Crystal record: Sc3HfZr2Ni6 (C2/m)

Sc3HfZr2Ni6 was derived from ScZrNi2 (P4/mmm) by replacing 33.3% of the Zr by Hf in an ordered pattern.

r2SCAN: meta-GGA DFT (our DFT code), gave the structure
HSE06: hybrid DFT (our DFT code), relaxed for itself
PBEsol: plane-wave DFT (our DFT code), relaxed for itself

Computing times, on virtual CPUs of a shared AMD EPYC server
Method | k-points | One run
r2SCAN (our DFT code) | 6×6×5 | 2.7 min on 1 CPU
PBEsol (our DFT code) | 6×6×5 | 92 s on 1 CPU
SCAN+rVV10 (VASP) | 6×6×5 | not given
r2SCAN (our DFT code, second run) | 6×6×5 | 2.5 min on 2 CPUs
HSE06 (our DFT code) | 6×6×5 | 2.2 min on 8 CPUs
One run is the wall time to compute the 12-atom cell from scratch, at fixed geometry with those k-points, plus any analysis of its bands, orbitals and charges, which differs between methods.

The properties listed below are for a state with no moment on Ni. HSE06 tends to make a metal's bands too wide and its moments too large, so a GGA is often nearer to measurement. The density of states is a broadened average over interpolated bands, and can be 20% or more from the value at the Fermi level itself.

The crystal is monoclinic (C2/m). Its primitive cell in POSCAR format:
Sc3HfZr2Ni6
1.0
4.4981 0.0422 3.1622
0.0422 4.4981 3.1622
-4.5175 -4.5175 3.1294
Sc Ni Hf Zr
3 6 1 2
Direct
0.0077 0.0077 0.0022
0.3256 0.3256 0.3312
0.6667 0.6667 0.6667
0.0142 0.5169 0.9869
0.3191 0.8164 0.3464
0.6667 0.1667 0.6667
0.5169 0.0142 0.9869
0.8164 0.3191 0.3464
0.1667 0.6667 0.6667
0.1667 0.1667 0.6667
0.505 0.505 0.0036
0.8283 0.8283 0.3297

Property | Method and value
Formation energy (eV/atom) | r2SCAN gives −0.422, HSE06 gives −0.423, PBEsol gives −0.442
Volume per atom (Å³) | r2SCAN gives 15.88, HSE06 gives 15.99, PBEsol gives 15.51
Bulk modulus (GPa) | PBEsol gives 138
Density of states within 0.4 eV of E_F (states/eV per atom) | r2SCAN gives 0.78, HSE06 gives 0.54, PBEsol gives 0.89
Shear modulus (GPa) | PBEsol gives 41
Debye temperature from elasticity (K) | PBEsol gives 314

It has no band gap in r2SCAN. It has none in HSE06 either.

At 0 K, PBEsol finds a vibration that is very soft or unstable.